Relaxed structures: YCu4Al8

Biaxial strain was applied to YCu4Al8 in the (001) plane. Positive strain is tensile. Indices refer to the conventional cell of the ordered crystal (I4/mmm). The atoms and the rest of the lattice relaxed, so that the only stress is the imposed one.

YCu4Al8 (I4/mmm), relaxed in PBEsol (VASP):
{"group": "I4/mmm", "cell": {"a": 8.731, "c": 5.09}, "sites": [["Al", "8i", 0, 0.3473, 0], ["Al", "8j", 0, 0.2187, 0.5], ["Cu", "8f", 0.25, 0.25, 0.25], ["Y", "2a", 0, 0, 0]]}

YCu4Al8 (I4/mmm), -1.5% biaxial strain in the (001) plane, relaxed in PBEsol (VASP):
{"group": "I4/mmm", "cell": {"a": 8.6, "c": 5.138}, "sites": [["Al", "8i", 0, 0.3465, 0], ["Al", "8j", 0, 0.219, 0.5], ["Cu", "8f", 0.25, 0.25, 0.25], ["Y", "2a", 0, 0, 0]]}

YCu4Al8 (I4/mmm), +1.5% biaxial strain in the (001) plane, relaxed in PBEsol (VASP):
{"group": "I4/mmm", "cell": {"a": 8.861, "c": 5.051}, "sites": [["Al", "8i", 0, 0.348, 0], ["Al", "8j", 0, 0.2186, 0.5], ["Cu", "8f", 0.25, 0.25, 0.25], ["Y", "2a", 0, 0, 0]]}

YCu4Al8 (I4/mmm), +3% biaxial strain in the (001) plane, relaxed in PBEsol (VASP):
{"group": "I4/mmm", "cell": {"a": 8.992, "c": 5.017}, "sites": [["Al", "8i", 0, 0.3486, 0], ["Al", "8j", 0, 0.2186, 0.5], ["Cu", "8f", 0.25, 0.25, 0.25], ["Y", "2a", 0, 0, 0]]}

YCu4Al8 (I4/mmm), +3% biaxial strain in the (001) plane, other dimensions held, relaxed in PBEsol (VASP):
{"group": "I4/mmm", "cell": {"a": 8.992, "c": 5.09}, "sites": [["Al", "8i", 0, 0.3481, 0], ["Al", "8j", 0, 0.2189, 0.5], ["Cu", "8f", 0.25, 0.25, 0.25], ["Y", "2a", 0, 0, 0]]}
